Crystal record: SrSiSb (R3)

SrSiSb was modelled from SrSiAs (R3; itself made from BaSi2 by substitution) by replacing As by Sb.

How was it computed?
We optimised the atoms and lattice with plane-wave PBEsol in our DFT code, keeping the symmetry. For comparison we relaxed it with the machine-learned potential PET-OMAD-S.

Computing times, on virtual CPUs of a shared Intel Xeon (Granite Rapids) server
Method | k-points | One run
PBEsol (our DFT code) | 5×5×5 | 46 s on 1 CPU
r2SCAN (VASP) | 5×5×5 | not given
PET-OMAD-S | n/a | under 1 s on 1 CPU
One run is the wall time to compute the 12-atom cell from scratch, at fixed geometry with those k-points, plus any analysis of its bands, orbitals and charges, which differs between methods.

A machine-learned potential finds that this structure, once disturbed, distorts and gains at least 31 meV per atom. The density of states is a broadened average over interpolated bands, and can be 20% or more from the value at the Fermi level itself.

Where are the atoms?
data_SrSiSb
_symmetry_space_group_name_H-M 'R3'
_symmetry_Int_Tables_number 146
_cell_length_a 10.298
_cell_length_b 10.298
_cell_length_c 11.398
_cell_angle_alpha 90
_cell_angle_beta 90
_cell_angle_gamma 120
loop_
_atom_site_label
_atom_site_fract_x
_atom_site_fract_y
_atom_site_fract_z
Si1 0 0 0.4321
Si2 0.195 0.4074 0.0546
Sb1 0 0 0.8453
Sb2 0.3438 0.0628 0.1852
Sr1 0.0793 0.6306 0.2872
Sr2 0 0 0.1419

What does the calculation predict?
Property | Method and value
Formation energy (eV/atom) | PBEsol gives −0.367, PET-OMAD-S gives −0.378
Volume per atom (Å³) | PBEsol gives 29.08, PET-OMAD-S gives 29.20
Density of states within 0.4 eV of E_F (states/eV per atom) | PBEsol gives 0.44

It has no band gap in PBEsol.

What is known of its stability?
At 0 K, PET-OMAD-S finds it unstable, with imaginary vibration at the zone centre (down to 60i cm⁻¹).